Relaxed structures: WTeMo2O12

In WTeMo2O12, every W atom was replaced by S, Cr or Re. Each began in the structure of WTeMo2O12, and the atoms and the lattice relaxed within its symmetry.

CrTeMo2O12 (I4mm), held on the lattice of WTeMo2O12, relaxed in PBE (VASP) (doubtful):
{"group": "I4mm", "cell": {"a": 7.606, "c": 7.769}, "sites": [["Cr", "2a", 0, 0, 0.9754], ["Mo", "4b", 0, 0.5, 0.4802], ["O", "2a", 0, 0, 0.2445], ["O", "2a", 0, 0, 0.7623], ["O", "4b", 0, 0.5, 0.2572], ["O", "8d", 0, 0.2444, 0.9979], ["O", "8d", 0, 0.2509, 0.5182], ["Te", "2a", 0, 0, 0.4788]]}
